Relaxed structures: WMoS2Te2

Sheets with different numbers of (100) layers were taken from layered WMoS2Te2, stacked as in the bulk. Indices refer to the conventional cell of the ordered crystal (Cm). On the hexagonal axes of the simpler crystal in which Mo and W aren't told apart, (100) is of the type {0001}. Each sheet stands free in vacuum, and its atoms and in-plane lattice relaxed.

WMoS2Te2 (Cm), relaxed in r2SCAN+D3(BJ) (VASP):
{"group": "Cm", "cell": {"a": 13.301, "b": 3.35, "c": 5.804, "beta": 98.37}, "sites": [["Mo", "2a", 0.4887, 0.5, 0.9948], ["S", "2a", 0.3767, 0, 0.7911], ["S", "2a", 0.3768, 0.5, 0.2933], ["Te", "2a", 0.1318, 0, 0.3769], ["Te", "2a", 0.1325, 0.5, 0.8778], ["W", "2a", 0.4875, 0, 0.4974]]}

WMoS2Te2 (Cm), relaxed in PBE+D3(BJ) (VASP):
{"group": "Cm", "cell": {"a": 12.957, "b": 3.327, "c": 5.764, "beta": 98.54}, "sites": [["Mo", "2a", 0.012, 0, 0.0052], ["S", "2a", 0.1276, 0, 0.7089], ["S", "2a", 0.1277, 0.5, 0.2096], ["Te", "2a", 0.3626, 0, 0.1203], ["Te", "2a", 0.3631, 0.5, 0.6216], ["W", "2a", 0.0132, 0.5, 0.5031]]}

WMoS2Te2 (Cm), relaxed in vdW-DF-C09 (SIESTA):
{"group": "Cm", "cell": {"a": 13.05, "b": 3.352, "c": 5.807, "beta": 98.54}, "sites": [["Mo", "2a", 0.0121, 0, 0.0053], ["S", "2a", 0.1273, 0, 0.7087], ["S", "2a", 0.1274, 0.5, 0.2097], ["Te", "2a", 0.3625, 0, 0.1204], ["Te", "2a", 0.3632, 0.5, 0.6215], ["W", "2a", 0.0135, 0.5, 0.5031]]}

A sheet of WMoS2Te2 (Cm), 1 layer, relaxed in r2SCAN+D3(BJ) (VASP):
6
Lattice="5.8054 0 0 0 3.3504 0 0 0 16.3969" pbc="T T F"
Te 3.872 0 6.529
Te 0.967 1.675 6.516
Mo 0.01 0 8.404
W 2.892 1.675 8.426
S 3.864 0 9.885
S 0.973 1.675 9.885

A sheet of WMoS2Te2 (Cm), 1 layer, relaxed in vdW-DF-C09 (SIESTA):
6
Lattice="5.7936 0 0 0 3.3443 0 0 0 16.3969" pbc="T T F"
Te 3.865 0 6.496
Te 0.964 1.672 6.485
Mo 0.009 0 8.41
W 2.887 1.672 8.435
S 3.86 0 9.91
S 0.968 1.672 9.908

A sheet of WMoS2Te2 (Cm), 2 layers, relaxed in r2SCAN+D3(BJ) (VASP):
12
Lattice="5.8052 0 0 0 3.3503 0 0 0 22.8039" pbc="T T F"
Te 3.872 0 6.383
Te 0.966 1.675 6.372
Mo 0.007 0 8.259
W 2.894 1.675 8.279
S 3.864 0 9.737
S 0.973 1.675 9.737
Te 5.804 0 13.07
Te 2.903 1.675 13.083
W 1.924 0 14.98
Mo 4.846 1.675 14.958
S 0.005 0 16.437
S 2.896 1.675 16.437

A sheet of WMoS2Te2 (Cm), 2 layers, relaxed in vdW-DF-C09 (SIESTA):
12
Lattice="5.8008 0 0 0 3.3478 0 0 0 22.8039" pbc="T T F"
Te 3.872 0 6.432
Te 0.967 1.674 6.423
Mo 0.008 0 8.347
W 2.896 1.674 8.37
S 3.866 0 9.844
S 0.972 1.674 9.842
Te 5.796 0 12.958
Te 2.899 1.674 12.969
W 1.921 0 14.906
Mo 4.839 1.674 14.884
S 0 0 16.377
S 2.895 1.674 16.379
